Crystal record: Mg4AgAu3Sb4 (P-43m)

Mg4AgAu3Sb4 was modelled from MgAgSb (F-43m) by replacing 75% of the Ag by Au in an ordered pattern.

How was it computed?
Structure relaxed by PBEsol in the program VASP. Relaxed separately: the machine-learned potential PET-OMAD-S.

Computing times, on virtual CPUs of a shared Intel Xeon server
Method | k-points | One run
PBEsol (VASP) | 5×5×5 | 68 s on 1 CPU
LAK (VASP) | 5×5×5 | 5 min on 1 CPU
PET-OMAD-S | n/a | under 1 s on 1 CPU
One run is the wall time to compute the 12-atom cell from scratch, at fixed geometry with those k-points, plus any analysis of its bands, orbitals and charges, which differs between methods.

The thermal expansion is from quasi-harmonic theory to first order, for the perfect crystal. Against 85 measured crystals, PBEsol's mean coefficient was typically 8% off in insulators and 12% in metals, mostly too low, and one time in ten a quarter off or more. The phonons were computed in supercells, with k-meshes of their own and a smearing of 0.3 eV. The learned potential's expansion is only a rough guide: typically 10% off PBEsol's, and at times a third or more. A metal's electrons add a small part, which the learned potential leaves out. The heat capacity is that of harmonic phonons and any free electrons at the static lattice, with the work of expansion. Against 97 measured crystals, PBEsol's heat capacity was typically 1.5% off, and one time in ten 5% or more.

Where are the atoms?
{"space_group": "P-43m (No. 215)", "abc_angstrom": [6.456, 6.456, 6.456], "angles": [90, 90, 90], "sites": [["Mg", "4e", 0.2452, 0.2452, 0.2452], ["Au", "3d", 0, 0, 0.5], ["Ag", "1b", 0.5, 0.5, 0.5], ["Sb", "4e", 0.2522, 0.2522, 0.7478]]}

What does the calculation predict?
Property | PBEsol | PET-OMAD-S
Formation energy (eV/atom) | −0.401 | −0.389
Volume per atom (Å³) | 22.43 | 22.46
Mean linear thermal expansion coefficient at 300 K (10⁻⁶/K) | 14.6 | 18.1
Heat capacity at constant pressure at 300 K (J/(K·mol of atoms)) | 24.7 | 24.8

It has no band gap in PBEsol.

What is known of its stability?
At 0 K, PBEsol finds no imaginary vibration at the zone centre.